Monoclinic Sn2PtS4Se2 from first principles

The starting structure is that of SnS2 (P-3m1), with 1/3 of the Sn replaced by Pt and 1/3 of the S replaced by Se in one ordered arrangement.

How was it computed?
Structure relaxed by PBE+D3(BJ) in a DFT program. Relaxed separately: the machine-learned potential SevenNet-l3i5+D3(BJ) and r2SCAN+D3(BJ).

Computing times, on virtual CPUs of a shared Intel Xeon (Granite Rapids) server
Method | k-points | One run
PBE+D3(BJ) | 7×7×3 | 52 s on 2 CPUs
r2SCAN+D3(BJ) | 7×7×3 | 98 s on 2 CPUs
SevenNet-l3i5+D3(BJ) | n/a | under 1 s on 1 CPU
One run is the wall time to compute the 9-atom cell from scratch, at fixed geometry with those k-points, plus any analysis of its bands, orbitals and charges, which differs between methods.

Spin-orbit coupling is left out of the properties listed below, though the crystal holds Pt. The formation energy's elemental references include the S8 molecule.

Where are the atoms?
data_Sn2PtS4Se2
_symmetry_space_group_name_H-M 'C2/m'
_symmetry_Int_Tables_number 12
_cell_length_a 12.622
_cell_length_b 3.706
_cell_length_c 8.727
_cell_angle_alpha 90
_cell_angle_beta 103.1
_cell_angle_gamma 90
loop_
_atom_site_label
_atom_site_fract_x
_atom_site_fract_y
_atom_site_fract_z
S1 0.321 0 0.3724
S2 0.0261 0 0.2795
Se1 0.6386 0 0.0154
Sn1 0.3277 0 0.6674
Pt1 0 0 0

What does the calculation predict?
Property | Method and value
Band gap (eV) | PBE+D3(BJ) gives 0.18, r2SCAN+D3(BJ) gives 0.78
Formation energy (eV/atom) | PBE+D3(BJ) gives −0.492, SevenNet-l3i5+D3(BJ) gives −0.464, r2SCAN+D3(BJ) gives −0.555
Volume per atom (Å³) | PBE+D3(BJ) gives 22.09, SevenNet-l3i5+D3(BJ) gives 21.60, r2SCAN+D3(BJ) gives 22.81
Bulk modulus (GPa) | SevenNet-l3i5+D3(BJ) gives 38
Harmonic-mean electron mass (m_e) | r2SCAN+D3(BJ) gives 0.362
Harmonic-mean hole mass (m_e) | r2SCAN+D3(BJ) gives 0.49

What is known of its stability?
At 0 K, SevenNet-l3i5+D3(BJ) finds no imaginary vibration in a supercell of 36 atoms.